Tetragonal Ba2TiSe4 from first principles

The starting structure is that of Sr2TiO4 (I4/mmm), with O replaced by Se and Sr replaced by Ba.

PBE: plane-wave DFT (GPAW), gave the structure
PET-OMAD-S: machine-learned potential, relaxed for itself
LAK: meta-GGA DFT (VASP), relaxed for itself
LDA: plane-wave DFT (Quantum ESPRESSO), relaxed for itself

Computing times, on virtual CPUs of a shared server
Method | k-points | One run
PBE (GPAW) | 8×8×8 | 3.9 min on 6 CPUs
LDA (Quantum ESPRESSO) | 8×8×8 | not given
LAK (VASP) | 8×8×8 | not given
PET-OMAD-S | n/a | under 1 s on 1 CPU
One run is the wall time to compute the 7-atom cell from scratch, at fixed geometry with those k-points, plus any analysis of its bands, orbitals and charges, which differs between methods.

The density of states is a broadened average over interpolated bands, and can be 20% or more from the value at the Fermi level itself. The orbitals' densities at the program's own Fermi level add up to more than the PBE density of states. Two such values in three are over 10% too low, and some by half.

Tetragonal, I4/mmm (No. 139), with a = 4.996 Å, c = 16.527 Å
Ti 2a (0, 0, 0)
Se 4e (0, 0, 0.1608), 4c (0, 1/2, 0)
Ba 4e (0, 0, 0.3573)

Formation energy (eV/atom): PBE gives −1.634, PET-OMAD-S gives −1.646, LAK gives −1.787, LDA gives −1.688
Volume per atom (Å³): PBE gives 29.47, PET-OMAD-S gives 28.06, LAK gives 30.32, LDA gives 27.12
Bulk modulus (GPa): PET-OMAD-S gives 52
Density of states at E_F (states/eV per atom): PBE gives 0.09, LDA gives 0.09
Shear modulus (GPa): PET-OMAD-S gives 25
Highest phonon at Γ (cm⁻¹): PET-OMAD-S gives 225

It has no band gap in PBE, and the states at the Fermi level are mainly Se p.

At 0 K, local-orbital optB88-vdW in the program CP2K finds it unstable, with imaginary vibration at the zone centre (down to 76i cm⁻¹).